Relaxed structures: NaBi

The outermost plane of Na on both faces of a (110) film of NaBi was replaced by Li, Ag or Cd. The film has 10 atoms in its cell. They relaxed, at the in-plane lattice that an earlier step gave it.

A (110) film of NaBi, about 12 Å thick ({100} on the underlying cubic axes), relaxed in PW91 (SIESTA):
10
Lattice="4.8397 0 0 0 4.793 0 0 0 22.5869" pbc="T T F"
Na 2.42 0 6.026
Bi 0 2.397 6.378
Bi 0 0 8.649
Na 2.42 2.397 8.766
Na 2.42 0 11.293
Bi 0 2.397 11.293
Na 2.42 2.397 13.821
Bi 0 0 13.938
Bi 0 2.397 16.209
Na 2.42 0 16.561

A (110) film of NaBi, about 12 Å thick ({100} on the underlying cubic axes), with Li for the outermost Na, relaxed in PW91 (SIESTA):
10
Lattice="4.8397 0 0 0 4.793 0 0 0 23.2142" pbc="T T F"
Bi 0 2.397 6.623
Li 2.42 0 6.794
Bi 0 0 8.861
Na 2.42 2.397 9.105
Na 2.42 0 11.607
Bi 0 2.397 11.607
Na 2.42 2.397 14.109
Bi 0 0 14.354
Li 2.42 0 16.42
Bi 0 2.397 16.591

A (110) film of NaBi, about 12 Å thick ({100} on the underlying cubic axes), with Ag for the outermost Na, relaxed in PW91 (SIESTA):
10
Lattice="4.8397 0 0 0 4.793 0 0 0 23.2142" pbc="T T F"
Bi 0 2.397 6.573
Ag 2.42 0 7.067
Bi 0 0 8.876
Na 2.42 2.397 9.089
Na 2.42 0 11.607
Bi 0 2.397 11.607
Na 2.42 2.397 14.126
Bi 0 0 14.339
Ag 2.42 0 16.147
Bi 0 2.397 16.641

A (110) film of NaBi, about 12 Å thick ({100} on the underlying cubic axes), with Cd for the outermost Na, relaxed in PW91 (SIESTA):
10
Lattice="4.8397 0 0 0 4.793 0 0 0 23.2142" pbc="T T F"
Bi 0 2.397 6.647
Cd 2.42 0 6.686
Bi 0 0 9.105
Na 2.42 2.397 9.098
Na 2.42 0 11.607
Bi 0 2.397 11.607
Bi 0 0 14.109
Na 2.42 2.397 14.116
Cd 2.42 0 16.528
Bi 0 2.397 16.567
